Relaxed structures: BiAlO3

In BiAlO3, every Bi atom was replaced by Sc, Ga or In. Each began in the structure of BiAlO3, and the atoms and the lattice relaxed within its symmetry.

BiAlO3 (R3c), relaxed in PBE (SIESTA):
{"group": "R3c", "cell": {"a": 5.429, "c": 13.348}, "sites": [["Al", "6a", 0, 0, 0.2206], ["Bi", "6a", 0, 0, 0.4879], ["O", "18b", 0.1249, 0.3412, 0.296]]}

GaAlO3 (R3c), relaxed in PBE (SIESTA):
{"group": "R3c", "cell": {"a": 4.961, "c": 13.302}, "sites": [["Al", "6a", 0, 0, 0.2199], ["Ga", "6a", 0, 0, 0.008], ["O", "18b", 0.0412, 0.3526, 0.2895]]}

InAlO3 (R3c), held on the lattice of BiAlO3, relaxed in PBE (SIESTA):
{"group": "R3c", "cell": {"a": 5.429, "c": 13.346}, "sites": [["Al", "6a", 0, 0, 0.2214], ["In", "6a", 0, 0, 0.4963], ["O", "18b", 0.0663, 0.3448, 0.2929]]}
